Relaxed structures: TiZn3

Films of TiZn3 with (111) faces were cut to different thicknesses. Each has the bulk's composition, and bare surfaces. The in-plane lattice was held at the bulk's, and all atoms relaxed.

The (111) surface of TiZn3 (Pm-3m), 11.1 Å film, relaxed in PBEsol (Quantum ESPRESSO):
20
Lattice="5.4452 0 0 -2.7226 4.7157 0 0 0 21.9132" pbc="T T F"
Zn 0 1.519 6.536
Ti 2.723 1.572 6.533
Zn -1.407 3.956 6.536
Zn 1.407 3.956 6.536
Ti 0 3.144 8.685
Zn 1.379 0.796 8.759
Zn 4.066 0.796 8.759
Zn 2.723 3.123 8.759
Ti 0 0 10.957
Zn 2.723 0 10.957
Zn -1.361 2.358 10.957
Zn 1.361 2.358 10.957
Zn 0 1.592 13.154
Ti 2.723 1.572 13.228
Zn -1.344 3.919 13.154
Zn 1.344 3.919 13.154
Zn 1.316 0.76 15.377
Zn 4.13 0.76 15.377
Ti 0 3.144 15.38
Zn 2.723 3.197 15.377
